Relaxed structures from a DFT study of As on O's site in HfSiO4 (I41/amd)

They can include metastable forms and reference structures, such as a clean host or a free molecule. Learned potentials proposed many of the starting structures, and made any amorphous part.

A periodic cell (AsHf16O63Si16, charge +5), relaxed in HSE06:
96
Lattice="6.5812 -6.5812 5.9708 6.5812 6.5812 5.9708 -6.5812 -6.5812 5.9708" pbc="T T T"
O 1.142 -1.63 2.558
O -1.254 -1.347 2.727
Si 0.064 -1.656 3.754
Hf 3.379 1.593 3.752
O 3.232 -2.889 4.124
O 3.249 -0.471 4.132
O -0.048 -2.896 4.742
O 0.109 -0.473 4.837
Hf -0.02 -4.93 5.225
Si 3.25 -1.683 5.206
O 2.091 -4.979 5.647
O -2.102 -4.928 5.636
O 2.09 1.645 5.642
O 4.531 1.588 5.647
O -4.561 -5.004 5.668
O 4.586 -4.888 5.655
O 2.059 -1.7 6.307
O 4.478 -1.693 6.26
Hf 6.527 -1.585 6.603
Hf 6.681 4.717 6.596
Si -3.315 -4.96 6.721
Si 3.315 -4.837 6.651
Hf 0.006 -1.651 6.742
Si 3.304 1.605 6.71
O 0.002 -6.122 7.13
O 0.015 -3.708 7.111
O 6.672 0.409 7.116
O 6.6 -3.719 7.204
O 6.533 2.81 7.152
O 3.625 -6.185 7.681
O -3.239 -6.172 7.791
O 3.285 -3.761 7.832
O -3.38 -3.73 7.793
O 3.261 0.415 7.795
O 3.351 2.817 7.801
As 5.438 -6.211 7.918
Hf 3.173 -8.382 8.229
Hf -3.289 -8.24 8.207
Si 0.018 -4.904 8.197
Hf 3.256 -1.632 8.184
Si 6.589 1.581 8.225
O 5.357 -1.425 8.521
O -1.226 -8.221 8.616
O 1.177 -8.205 8.624
O 7.752 -1.985 8.641
O -1.187 -1.617 8.641
O 1.216 -1.59 8.637
Si 7.222 -3.659 8.675
O 5.322 -5.21 9.275
O 1.241 -4.983 9.258
O 7.883 -4.962 9.273
O -1.173 -4.899 9.287
O 5.378 1.561 9.296
O 7.789 1.588 9.306
Si -0.037 -8.201 9.694
Si 0.023 -1.588 9.717
Si 6.451 -1.557 9.656
Hf 3.307 1.604 9.708
Hf 9.869 1.622 9.661
Hf 3.219 -4.889 9.806
O 3.28 -9.444 10.111
O 3.214 -7.02 10.078
O 6.425 -3.141 10.148
O 9.903 -2.884 10.122
O 3.349 -2.845 10.097
O 9.87 -0.461 10.121
O 3.304 -0.434 10.117
O 0.063 -2.868 10.741
O -0.005 -9.404 10.767
O -0.035 -6.996 10.756
O 6.632 -0.546 10.839
O 0.011 -0.419 10.872
Hf 0.041 -11.43 11.053
Si 3.265 -8.212 11.193
Hf 6.612 -5.068 11.231
Hf 0.001 -4.963 11.174
Si 9.897 -1.675 11.205
Si 3.344 -1.643 11.183
O 4.507 -4.955 11.604
O 2.076 -4.895 11.622
O 4.57 -1.69 12.235
O 2.063 -8.216 12.286
O 4.506 -8.21 12.257
O 2.124 -1.664 12.256
O 8.665 -1.698 12.289
O 11.124 -1.684 12.304
Si 3.302 -4.944 12.697
Hf 6.573 -1.574 12.782
O 6.597 -3.694 12.984
O 6.586 -6.132 13.095
O 3.278 -6.162 13.768
O 3.288 -3.734 13.766
Si 6.587 -4.877 14.119
Hf 3.389 -8.227 14.169
O 5.388 -4.892 15.214
O 7.793 -4.856 15.215

A periodic cell (AsHf16O63Si16, charge +4, net moment 1 μB), relaxed in HSE06:
96
Lattice="6.5812 -6.5812 5.9708 6.5812 6.5812 5.9708 -6.5812 -6.5812 5.9708" pbc="T T T"
O 1.202 -1.668 2.595
O -1.216 -1.387 2.703
Hf 3.331 1.627 3.74
Si 0.082 -1.646 3.754
O 3.3 -2.879 4.13
O 3.277 -0.454 4.141
O -0.036 -2.895 4.743
O 0.072 -0.473 4.86
Hf -0.021 -4.943 5.206
Si 3.29 -1.669 5.215
O -2.1 -4.932 5.639
O 2.069 -4.888 5.577
O 4.519 1.633 5.638
O -4.552 -4.986 5.672
O 2.096 1.665 5.673
O 4.56 -4.973 5.762
O 2.074 -1.676 6.295
O 4.508 -1.664 6.279
Hf 6.779 4.718 6.595
Si -3.31 -4.95 6.731
Si 3.212 -4.884 6.696
Hf 6.596 -1.575 6.672
Si 3.324 1.637 6.728
Hf 0.012 -1.674 6.759
O 0.015 -6.12 7.137
O 0.001 -3.717 7.109
O 6.602 0.448 7.08
O 6.64 -3.709 7.207
O 6.539 2.828 7.154
As 5.398 -6.369 7.646
O -3.253 -6.177 7.784
O 3.084 -6.144 7.772
O -3.327 -3.735 7.809
O 3.27 -3.725 7.811
O 3.277 0.437 7.803
O 3.358 2.848 7.81
Hf 3.167 -8.322 8.244
Hf -3.256 -8.236 8.22
Si -0.015 -4.901 8.205
Hf 3.291 -1.626 8.179
Si 6.578 1.592 8.212
O 5.376 -1.49 8.541
O -1.207 -8.208 8.635
O -1.189 -1.612 8.649
O 1.229 -1.607 8.637
O 7.819 -1.567 8.576
O 1.181 -8.238 8.652
Si 6.704 -4.149 8.727
O 5.385 -5.153 9.051
O 7.841 -5.084 9.307
O -1.21 -4.924 9.285
O 1.182 -4.913 9.298
O 5.38 1.567 9.299
O 7.789 1.582 9.272
Si 6.579 -1.559 9.596
Hf 9.855 1.631 9.649
Si -0.028 -8.209 9.728
Hf 3.178 -4.916 9.721
Si 0.025 -1.587 9.711
Hf 3.309 1.614 9.716
O 3.312 -9.438 10.109
O 3.291 -7.016 10.093
O 6.504 -3.162 10.086
O 3.384 -2.865 10.088
O 9.899 -2.856 10.134
O 3.329 -0.438 10.119
O 9.894 -0.42 10.146
O 0.053 -2.857 10.747
O -0.01 -9.41 10.801
O 0.005 -6.992 10.769
O 6.609 -0.587 10.854
O 0.045 -0.411 10.857
Hf 0.033 -11.428 11.1
Si 3.316 -8.219 11.195
Hf -0.013 -4.956 11.176
Si 3.396 -1.661 11.167
Si 9.894 -1.644 11.211
Hf 6.655 -5.09 11.33
O 4.536 -4.954 11.543
O 2.092 -4.907 11.601
O 2.174 -1.674 12.245
O 4.596 -1.705 12.249
O 2.095 -8.224 12.252
O 4.532 -8.225 12.271
O 8.656 -1.73 12.278
O 11.124 -1.608 12.329
Si 3.335 -4.939 12.658
Hf 6.591 -1.562 12.79
O 6.587 -3.701 13.023
O 6.597 -6.134 13.149
O 3.337 -6.145 13.744
O 3.315 -3.731 13.741
Hf 3.328 -8.225 14.173
Si 6.585 -4.871 14.171
O 7.798 -4.847 15.246
O 5.389 -4.879 15.266

A periodic cell (AsHf16O63Si16, charge +3), relaxed in HSE06:
96
Lattice="6.5812 -6.5812 5.9708 6.5812 6.5812 5.9708 -6.5812 -6.5812 5.9708" pbc="T T T"
O 1.148 -1.579 2.554
O -1.264 -1.336 2.71
Si 0.048 -1.551 3.741
Hf 3.295 1.634 3.719
O 3.274 -0.465 4.135
O 3.315 -2.905 4.157
O -0.017 -2.81 4.74
O 0.046 -0.352 4.811
Hf -0.003 -4.902 5.224
Si 3.304 -1.676 5.22
O -4.511 -5.009 5.639
O 2.172 -4.967 5.63
O -2.076 -4.925 5.631
O 2.088 1.643 5.647
O 4.511 1.616 5.614
O 4.717 -5.016 5.818
O 2.09 -1.676 6.291
O 4.52 -1.703 6.301
Hf 6.697 4.656 6.509
Si -3.285 -4.947 6.715
Si 3.354 -4.875 6.69
Hf 0.006 -1.615 6.7
Hf 6.604 -1.642 6.718
Si 3.308 1.599 6.7
O 0.025 -6.114 7.097
O 6.681 -3.771 7.086
O 0.033 -3.699 7.105
O 6.576 0.384 7.136
O 6.549 2.772 7.12
As 5.519 -6.442 7.478
O 3.713 -6.228 7.683
O -3.307 -6.154 7.797
O 3.268 -3.783 7.843
O -3.295 -3.732 7.78
O 3.33 0.401 7.784
O 3.308 2.799 7.807
Hf 3.181 -8.383 8.221
Hf -3.278 -8.224 8.212
Si 0.017 -4.913 8.185
Hf 3.303 -1.65 8.197
Si 6.581 1.577 8.221
Si 6.483 -4.598 8.433
O -1.225 -8.198 8.61
O 1.194 -8.194 8.609
O 5.395 -1.707 8.632
O -1.201 -1.631 8.6
O 1.234 -1.598 8.581
O 7.809 -1.638 8.619
O 1.247 -5.003 9.247
O -1.197 -4.941 9.264
O 7.763 -4.884 9.326
O 5.374 1.647 9.288
O 7.793 1.64 9.292
O 5.312 -4.51 9.518
Si 0.026 -1.615 9.646
Si -0.024 -8.202 9.678
Si 6.611 -1.607 9.711
Hf 3.333 1.608 9.697
Hf 9.848 1.606 9.65
Hf 3.251 -4.872 9.849
O 3.293 -9.44 10.103
O 3.241 -6.995 10.079
O 9.847 -2.877 10.089
O 3.229 -2.832 10.13
O 3.338 -0.426 10.098
O 9.947 -0.443 10.16
O 0.016 -9.427 10.737
O 0.068 -2.909 10.659
O -0.011 -7.025 10.78
O 6.684 -2.782 10.833
O 0.045 -0.443 10.781
O 6.581 -0.377 10.762
Hf 0.102 -11.43 11.028
Hf -0.027 -5.011 11.149
Si 3.29 -8.199 11.176
Si 9.891 -1.694 11.194
Si 3.329 -1.618 11.184
Hf 6.588 -4.864 11.291
O 2.04 -4.918 11.637
O 4.47 -4.962 11.682
O 4.51 -8.197 12.243
O 2.08 -8.233 12.255
O 11.097 -1.874 12.274
O 2.112 -1.622 12.252
O 4.522 -1.641 12.269
O 8.691 -1.607 12.301
Si 3.248 -4.945 12.728
Hf 6.58 -1.594 12.663
O 6.574 -6.126 13.108
O 6.577 -3.682 13.119
O 3.24 -6.158 13.797
O 3.241 -3.722 13.782
Hf 3.304 -8.251 14.168
Si 6.571 -4.913 14.162
O 7.816 -4.903 15.211
O 5.374 -4.916 15.259

A periodic cell (AsHf16O63Si16, charge +2, net moment 1 μB), relaxed in HSE06:
96
Lattice="6.5812 -6.5812 5.9708 6.5812 6.5812 5.9708 -6.5812 -6.5812 5.9708" pbc="T T T"
O 1.163 -1.625 2.589
O -1.276 -1.789 2.721
Si 0 -1.644 3.727
Hf 3.304 1.651 3.725
O 3.254 -2.854 4.134
O 3.29 -0.432 4.143
O 0.056 -2.841 4.819
O -0.025 -0.387 4.752
Si 3.293 -1.648 5.219
Hf -0.012 -4.916 5.25
O -2.107 -4.92 5.637
O 4.55 -4.768 5.576
O 2.096 1.625 5.642
O 4.519 1.633 5.632
O -4.556 -5.009 5.666
O 2.108 -5 5.684
O 4.513 -1.687 6.294
O 2.09 -1.644 6.303
Hf 6.655 4.636 6.593
Si -3.317 -4.937 6.719
Si 3.359 -4.849 6.662
Hf 0.005 -1.638 6.698
Hf 6.6 -1.62 6.695
Si 3.307 1.599 6.707
O -0.014 -6.131 7.118
O 0.018 -3.713 7.137
O 6.676 -3.666 7.098
O 6.59 2.732 7.121
O 6.567 0.38 7.15
As 5.703 -6.337 7.416
O 3.865 -6.184 7.612
O -3.316 -6.139 7.809
O 3.269 -3.777 7.843
O -3.306 -3.716 7.779
O 3.33 0.402 7.791
O 3.276 2.798 7.807
Hf 3.259 -8.37 8.203
Hf -3.292 -8.216 8.22
Si 0.018 -4.931 8.203
Hf 3.299 -1.645 8.206
Si 6.581 1.563 8.246
Si 6.51 -4.533 8.421
O -1.217 -8.221 8.611
O 1.217 -8.184 8.6
O 5.385 -1.69 8.645
O -1.202 -1.648 8.604
O 1.229 -1.624 8.595
O 7.809 -1.62 8.628
O 1.262 -5.019 9.246
O -1.19 -4.939 9.285
O 7.781 -4.826 9.331
O 5.364 1.644 9.301
O 7.79 1.623 9.315
O 5.325 -4.494 9.502
Si -0.001 -8.212 9.666
Si 0.019 -1.636 9.665
Si 6.607 -1.607 9.716
Hf 3.308 1.621 9.711
Hf 9.861 1.642 9.682
Hf 3.276 -4.867 9.835
O 3.308 -6.998 10.041
O 3.222 -9.449 10.124
O 9.845 -2.861 10.09
O 3.225 -2.833 10.143
O 3.313 -0.424 10.11
O 9.951 -0.425 10.155
O 0.037 -9.427 10.729
O 0.067 -2.92 10.69
O -0.01 -7.023 10.764
O 6.685 -2.789 10.834
O 0.022 -0.452 10.775
O 6.572 -0.388 10.778
Hf 0.031 -11.452 11.041
Si 3.291 -8.193 11.163
Hf -0.013 -5.01 11.163
Si 9.897 -1.673 11.187
Si 3.307 -1.615 11.2
Hf 6.596 -4.894 11.267
O 2.062 -4.941 11.63
O 4.485 -4.954 11.679
O 2.085 -8.17 12.248
O 4.508 -8.208 12.236
O 11.113 -1.863 12.246
O 2.089 -1.619 12.268
O 4.511 -1.638 12.274
O 8.708 -1.582 12.301
Si 3.264 -4.942 12.73
Hf 6.589 -1.611 12.671
O 6.596 -6.145 13.083
O 6.608 -3.705 13.104
O 3.26 -6.148 13.802
O 3.245 -3.715 13.779
Si 6.592 -4.936 14.147
Hf 3.302 -8.23 14.168
O 5.377 -4.93 15.214
O 7.806 -4.942 15.225

A periodic cell (AsHf16O63Si16, charge +1), relaxed in HSE06:
96
Lattice="6.5812 -6.5812 5.9708 6.5812 6.5812 5.9708 -6.5812 -6.5812 5.9708" pbc="T T T"
O 1.178 -1.683 2.607
O -1.275 -1.961 2.737
Si -0.019 -1.675 3.712
Hf 3.302 1.665 3.733
O 3.226 -2.821 4.109
O 3.3 -0.413 4.147
O -0.041 -0.406 4.732
O 0.069 -2.849 4.842
Si 3.292 -1.634 5.214
Hf -0.023 -4.921 5.259
O 4.468 -4.631 5.502
O -2.125 -4.92 5.645
O 4.518 1.64 5.641
O -4.578 -5 5.674
O 2.078 -5.008 5.703
O 2.098 1.626 5.652
O 4.51 -1.674 6.291
O 2.092 -1.633 6.299
Hf 6.647 4.635 6.635
Si -3.34 -4.929 6.722
Si 3.359 -4.842 6.651
Hf 0.007 -1.652 6.689
Hf 6.601 -1.618 6.694
Si 3.307 1.606 6.718
O -0.031 -6.142 7.129
O 0.004 -3.725 7.142
O 6.593 2.713 7.12
O 6.714 -3.597 7.159
O 6.563 0.378 7.154
As 5.801 -6.262 7.273
O 3.905 -6.159 7.572
O -3.329 -6.128 7.815
O 3.267 -3.768 7.84
O -3.312 -3.706 7.781
O 3.326 0.404 7.794
O 3.263 2.803 7.814
Hf 3.312 -8.35 8.198
Hf -3.3 -8.208 8.219
Si 0.018 -4.941 8.209
Hf 3.302 -1.644 8.207
Si 6.564 1.557 8.254
Si 6.531 -4.568 8.413
O -1.21 -8.233 8.615
O 1.229 -8.194 8.601
O -1.199 -1.67 8.599
O 1.231 -1.665 8.581
O 7.82 -1.585 8.649
O 5.38 -1.668 8.658
O 1.271 -5.024 9.238
O -1.188 -4.938 9.292
O 5.349 1.623 9.309
O 7.775 1.622 9.32
O 7.798 -4.805 9.359
O 5.34 -4.501 9.496
Si 0.012 -8.223 9.669
Si 0.027 -1.665 9.661
Si 6.608 -1.605 9.722
Hf 3.28 1.629 9.722
Hf 9.846 1.667 9.682
Hf 3.3 -4.869 9.81
O 3.334 -7.001 10.029
O 3.197 -9.449 10.137
O 9.852 -2.846 10.095
O 3.298 -0.426 10.114
O 3.232 -2.836 10.151
O 9.966 -0.408 10.162
O 0.036 -9.421 10.749
O 0.07 -2.936 10.699
O 0.043 -0.473 10.736
O -0.003 -7.018 10.754
O 6.684 -2.788 10.84
O 6.57 -0.393 10.792
Hf -0.036 -11.474 11.075
Si 3.291 -8.19 11.161
Hf -0.007 -5.008 11.17
Si 9.906 -1.656 11.191
Si 3.303 -1.614 11.206
Hf 6.598 -4.905 11.253
O 2.073 -4.951 11.617
O 4.49 -4.957 11.673
O 4.507 -8.209 12.235
O 2.09 -8.141 12.249
O 11.12 -1.866 12.244
O 2.088 -1.62 12.276
O 4.511 -1.634 12.276
O 8.718 -1.572 12.302
Si 3.267 -4.942 12.723
Hf 6.598 -1.621 12.678
O 6.596 -6.158 13.075
O 6.605 -3.72 13.103
O 3.26 -6.143 13.798
O 3.247 -3.713 13.768
Si 6.591 -4.953 14.15
Hf 3.302 -8.22 14.172
O 7.799 -4.964 15.223
O 5.364 -4.943 15.2

A periodic cell (AsHf16O63Si16, net moment 1 μB), relaxed in HSE06:
96
Lattice="6.5812 -6.5812 5.9708 6.5812 6.5812 5.9708 -6.5812 -6.5812 5.9708" pbc="T T T"
O -1.257 -1.908 2.71
O 1.224 -1.816 2.651
Si -0.005 -1.678 3.7
Hf 3.296 1.659 3.746
O 3.31 -2.849 4.137
O 3.278 -0.428 4.132
O -0.008 -0.402 4.716
O 0.032 -2.844 4.846
Si 3.298 -1.638 5.212
Hf -0.007 -4.912 5.255
O -4.526 -4.926 5.62
O 4.485 -4.842 5.585
O 4.517 1.632 5.638
O -2.099 -4.934 5.658
O 2.077 -4.947 5.66
O 2.096 1.618 5.676
O 2.089 -1.631 6.283
O 4.51 -1.629 6.288
Hf 6.624 4.599 6.599
Si -3.33 -4.931 6.715
Si 3.312 -4.919 6.707
Hf 0.006 -1.65 6.678
Hf 6.589 -1.597 6.687
Si 3.313 1.628 6.73
O -0.006 -6.138 7.131
O -0.001 -3.723 7.14
O 6.581 2.697 7.114
O 6.652 -3.531 7.179
O 6.576 0.381 7.154
As 6.356 -6.249 7.273
O -3.372 -6.139 7.8
O 3.398 -6.138 7.784
O -3.31 -3.718 7.787
O 3.298 -3.719 7.792
O 3.332 0.422 7.804
O 3.291 2.836 7.804
Hf 3.318 -8.253 8.205
Hf -3.306 -8.234 8.206
Si 0.004 -4.936 8.207
Hf 3.303 -1.644 8.205
Si 6.576 1.555 8.254
Si 6.581 -4.513 8.431
O -1.213 -8.221 8.608
O 1.22 -8.215 8.604
O -1.208 -1.675 8.577
O 1.224 -1.674 8.567
O 5.372 -1.622 8.665
O 7.814 -1.589 8.668
O -1.212 -4.959 9.274
O 1.225 -4.97 9.267
O 5.365 1.625 9.312
O 7.789 1.623 9.308
O 7.822 -4.65 9.434
O 5.35 -4.54 9.465
Si 0.012 -1.672 9.635
Si 0.004 -8.23 9.666
Hf 3.296 -4.919 9.72
Si 6.594 -1.589 9.729
Hf 3.289 1.645 9.711
Hf 9.862 1.65 9.705
O 3.226 -9.444 10.13
O 3.326 -7.012 10.095
O 9.901 -2.851 10.109
O 3.249 -2.849 10.119
O 3.277 -0.429 10.121
O 9.925 -0.426 10.137
O 0.003 -7.017 10.742
O 0.023 -2.94 10.676
O 0.022 -0.474 10.686
O 0.007 -9.418 10.752
O 6.621 -2.771 10.849
O 6.577 -0.381 10.799
Hf -0.007 -11.485 11.079
Si 3.291 -8.217 11.183
Hf 0.002 -5.008 11.158
Si 9.897 -1.651 11.193
Si 3.296 -1.642 11.188
Hf 6.585 -4.893 11.252
O 2.07 -4.956 11.607
O 4.49 -4.968 11.651
O 4.506 -8.226 12.249
O 2.085 -8.176 12.264
O 11.112 -1.758 12.255
O 2.082 -1.691 12.257
O 4.499 -1.63 12.271
O 8.691 -1.615 12.276
Si 3.271 -4.953 12.702
Hf 6.594 -1.617 12.682
O 6.582 -6.157 13.075
O 6.585 -3.721 13.104
O 3.263 -6.153 13.783
O 3.272 -3.733 13.764
Hf 3.293 -8.225 14.177
Si 6.583 -4.952 14.151
O 7.803 -4.958 15.206
O 5.362 -4.947 15.207

A periodic cell (AsHf16O63Si16, charge -1), relaxed in HSE06:
96
Lattice="6.5812 -6.5812 5.9708 6.5812 6.5812 5.9708 -6.5812 -6.5812 5.9708" pbc="T T T"
O 1.217 -1.776 2.639
O -1.277 -2.009 2.765
Si -0.012 -1.684 3.697
Hf 3.284 1.651 3.747
O 3.276 -2.828 4.11
O 3.285 -0.423 4.146
O -0.021 -0.418 4.732
O 0.066 -2.845 4.852
Si 3.3 -1.643 5.213
Hf -0.011 -4.916 5.251
O 4.407 -4.746 5.527
O -4.525 -4.948 5.62
O 2.049 -4.931 5.65
O 4.507 1.635 5.645
O -2.102 -4.936 5.659
O 2.091 1.621 5.679
O 2.097 -1.638 6.291
O 4.514 -1.647 6.288
Hf 6.664 4.681 6.619
Si -3.335 -4.94 6.715
Si 3.292 -4.936 6.708
Hf 0.013 -1.654 6.681
Hf 6.594 -1.619 6.698
Si 3.305 1.626 6.737
O -0.012 -6.144 7.146
O -0.009 -3.725 7.148
O 6.589 2.724 7.106
O 6.708 -3.558 7.191
O 6.565 0.388 7.151
As 5.945 -6.265 7.29
O -3.343 -6.144 7.804
O 3.122 -6.145 7.79
O -3.316 -3.721 7.779
O 3.32 -3.731 7.801
O 3.329 0.407 7.798
O 3.256 2.822 7.823
Hf 3.335 -8.254 8.195
Hf -3.304 -8.228 8.211
Si 0.001 -4.937 8.218
Hf 3.313 -1.655 8.204
Si 6.56 1.576 8.241
Si 6.578 -4.635 8.384
O -1.212 -8.232 8.623
O 1.224 -8.244 8.616
O -1.203 -1.673 8.59
O 1.229 -1.681 8.573
O 5.381 -1.635 8.664
O 7.82 -1.578 8.666
O -1.221 -4.956 9.279
O 1.207 -4.939 9.297
O 5.353 1.624 9.309
O 7.775 1.626 9.298
O 7.817 -4.727 9.417
O 5.378 -4.513 9.496
Si 0.021 -1.678 9.647
Si 0.01 -8.247 9.683
Hf 3.302 -4.927 9.706
Si 6.603 -1.602 9.731
Hf 3.273 1.645 9.713
Hf 9.846 1.657 9.709
O 3.204 -9.451 10.145
O 3.357 -7.017 10.094
O 3.255 -2.856 10.122
O 9.869 -2.859 10.085
O 3.298 -0.438 10.117
O 9.934 -0.435 10.157
O 0.01 -7.022 10.746
O 0.032 -2.931 10.691
O 0.048 -0.481 10.703
O 0.006 -9.432 10.773
O 6.574 -0.388 10.797
O 6.655 -2.774 10.857
Hf -0.029 -11.52 11.151
Si 3.297 -8.221 11.185
Hf -0.006 -4.994 11.17
Hf 6.583 -4.893 11.24
Si 9.89 -1.682 11.194
Si 3.323 -1.647 11.188
O 2.075 -4.968 11.606
O 4.492 -4.979 11.659
O 2.093 -8.162 12.268
O 4.511 -8.241 12.254
O 11.087 -1.878 12.251
O 2.116 -1.683 12.261
O 4.523 -1.642 12.271
O 8.68 -1.638 12.27
Si 3.272 -4.96 12.703
Hf 6.61 -1.624 12.697
O 6.581 -6.165 13.086
O 6.576 -3.732 13.116
O 3.266 -6.159 13.787
O 3.27 -3.734 13.76
Hf 3.297 -8.231 14.183
Si 6.579 -4.963 14.171
O 5.357 -4.962 15.225
O 7.8 -4.981 15.22

A periodic cell (AsHf16O63Si16, charge +5), relaxed in DD-RSH-CAM:
96
Lattice="6.5812 -6.5812 5.9708 6.5812 6.5812 5.9708 -6.5812 -6.5812 5.9708" pbc="T T T"
O 1.128 -1.64 2.559
O -1.255 -1.339 2.742
Si 0.064 -1.658 3.757
Hf 3.382 1.597 3.755
O 3.235 -2.877 4.122
O 3.249 -0.475 4.13
O -0.046 -2.89 4.744
O 0.117 -0.48 4.834
Hf -0.018 -4.928 5.227
Si 3.252 -1.679 5.203
O 2.105 -4.976 5.65
O -2.109 -4.932 5.639
O 4.583 -4.876 5.645
O 4.522 1.591 5.65
O -4.553 -4.997 5.663
O 2.096 1.633 5.65
O 2.07 -1.696 6.303
O 4.473 -1.686 6.254
Si 3.328 -4.837 6.647
Hf 6.528 -1.58 6.6
Hf 6.684 4.704 6.58
Si -3.318 -4.957 6.719
Hf 0.01 -1.657 6.738
Si 3.304 1.602 6.713
O 0.008 -6.116 7.131
O 0.016 -3.717 7.113
O 6.663 0.417 7.118
O 6.614 -3.701 7.216
O 6.538 2.802 7.15
O 3.64 -6.182 7.67
O -3.254 -6.161 7.789
O 3.292 -3.772 7.828
O -3.378 -3.733 7.788
O 3.27 0.419 7.796
O 3.34 2.807 7.801
As 5.422 -6.231 7.953
Hf 3.167 -8.39 8.229
Hf -3.294 -8.238 8.207
Si 0.021 -4.905 8.198
Hf 3.258 -1.632 8.181
Si 6.589 1.584 8.224
O 5.362 -1.423 8.516
O -1.222 -8.216 8.618
O 1.167 -8.213 8.625
O 7.751 -1.974 8.649
O -1.176 -1.621 8.635
O 1.212 -1.597 8.631
Si 7.236 -3.631 8.676
O 5.312 -5.237 9.301
O 1.234 -4.979 9.26
O -1.166 -4.905 9.285
O 7.888 -4.921 9.287
O 5.387 1.569 9.297
O 7.78 1.584 9.306
Si 6.444 -1.562 9.649
Si -0.039 -8.203 9.694
Si 0.026 -1.594 9.709
Hf 3.312 1.6 9.711
Hf 9.866 1.626 9.665
Hf 3.217 -4.887 9.819
O 3.275 -9.438 10.111
O 3.205 -7.027 10.079
O 6.414 -3.14 10.122
O 9.905 -2.875 10.125
O 3.344 -2.839 10.102
O 9.88 -0.468 10.125
O 3.305 -0.443 10.12
O 0.062 -2.864 10.734
O -0.008 -9.4 10.762
O -0.035 -7.004 10.753
O 6.617 -0.566 10.838
O 0.015 -0.432 10.858
Hf 0.042 -11.43 11.039
Si 3.263 -8.211 11.191
Hf 6.611 -5.069 11.231
Hf -0.001 -4.968 11.174
Si 9.9 -1.675 11.208
Si 3.341 -1.644 11.184
O 2.081 -4.899 11.628
O 4.497 -4.95 11.615
O 4.557 -1.686 12.238
O 2.071 -8.212 12.283
O 4.499 -8.209 12.252
O 2.128 -1.668 12.253
O 8.672 -1.693 12.289
O 11.12 -1.695 12.304
Si 3.299 -4.942 12.703
Hf 6.565 -1.567 12.788
O 6.597 -3.699 12.985
O 6.586 -6.127 13.091
O 3.282 -6.153 13.772
O 3.283 -3.74 13.77
Si 6.589 -4.879 14.113
Hf 3.396 -8.225 14.166
O 5.398 -4.891 15.206
O 7.786 -4.862 15.208

A periodic cell (AsHf16O63Si16, charge +4, net moment 1 μB), relaxed in DD-RSH-CAM:
96
Lattice="6.5812 -6.5812 5.9708 6.5812 6.5812 5.9708 -6.5812 -6.5812 5.9708" pbc="T T T"
O 1.18 -1.684 2.595
O -1.227 -1.327 2.737
Hf 3.34 1.631 3.742
Si 0.086 -1.641 3.763
O 3.285 -2.866 4.123
O 3.269 -0.458 4.141
O -0.042 -2.884 4.743
O 0.093 -0.474 4.863
Hf -0.018 -4.939 5.207
Si 3.285 -1.667 5.212
O -2.113 -4.938 5.64
O 2.071 -4.905 5.598
O 4.519 1.634 5.643
O -4.553 -4.979 5.669
O 4.534 -4.932 5.697
O 2.108 1.655 5.689
O 2.081 -1.68 6.295
O 4.499 -1.662 6.27
Hf 6.771 4.708 6.569
Si -3.32 -4.951 6.728
Si 3.238 -4.891 6.689
Hf 6.594 -1.572 6.665
Si 3.332 1.636 6.734
Hf 0.009 -1.681 6.76
O 0.01 -6.115 7.136
O -0.004 -3.726 7.112
O 6.607 0.453 7.082
O 6.63 -3.705 7.22
O 6.551 2.82 7.152
As 5.455 -6.366 7.733
O -3.27 -6.169 7.784
O 3.147 -6.139 7.776
O -3.322 -3.743 7.805
O 3.288 -3.741 7.81
O 3.291 0.441 7.805
O 3.35 2.837 7.816
Hf 3.162 -8.325 8.237
Hf -3.264 -8.236 8.221
Si -0.014 -4.906 8.203
Hf 3.289 -1.628 8.174
Si 6.585 1.593 8.211
O 5.378 -1.475 8.527
O -1.207 -8.206 8.638
O 1.172 -8.232 8.649
O -1.185 -1.618 8.64
O 1.22 -1.614 8.632
O 7.807 -1.568 8.573
Si 6.711 -4.127 8.735
O 5.416 -5.159 9.063
O 7.846 -5.036 9.335
O -1.2 -4.93 9.282
O 1.181 -4.923 9.289
O 5.392 1.575 9.295
O 7.783 1.583 9.278
Si 6.569 -1.556 9.582
Si -0.03 -8.21 9.724
Hf 3.17 -4.915 9.731
Si 0.022 -1.593 9.699
Hf 3.314 1.613 9.717
Hf 9.861 1.631 9.664
O 3.307 -9.428 10.108
O 3.266 -7.017 10.099
O 6.479 -3.15 10.064
O 3.378 -2.859 10.089
O 9.887 -2.853 10.132
O 3.327 -0.448 10.122
O 9.899 -0.436 10.152
O 0.058 -2.861 10.731
O -0.009 -9.408 10.791
O 0.002 -7.003 10.766
O 6.596 -0.606 10.846
O 0.038 -0.427 10.844
Hf 0.024 -11.429 11.075
Si 3.308 -8.216 11.193
Hf -0.012 -4.972 11.173
Si 3.389 -1.663 11.168
Si 9.9 -1.654 11.217
Hf 6.668 -5.089 11.346
O 4.534 -4.959 11.554
O 2.099 -4.908 11.607
O 2.169 -1.684 12.239
O 2.098 -8.225 12.254
O 4.522 -8.22 12.262
O 4.58 -1.7 12.253
O 8.66 -1.714 12.28
O 11.114 -1.641 12.331
Si 3.337 -4.941 12.665
Hf 6.582 -1.557 12.792
O 6.596 -3.708 13.026
O 6.605 -6.131 13.148
O 3.314 -3.736 13.742
O 3.334 -6.141 13.75
Hf 3.324 -8.224 14.173
Si 6.592 -4.874 14.167
O 7.793 -4.854 15.242
O 5.4 -4.879 15.25
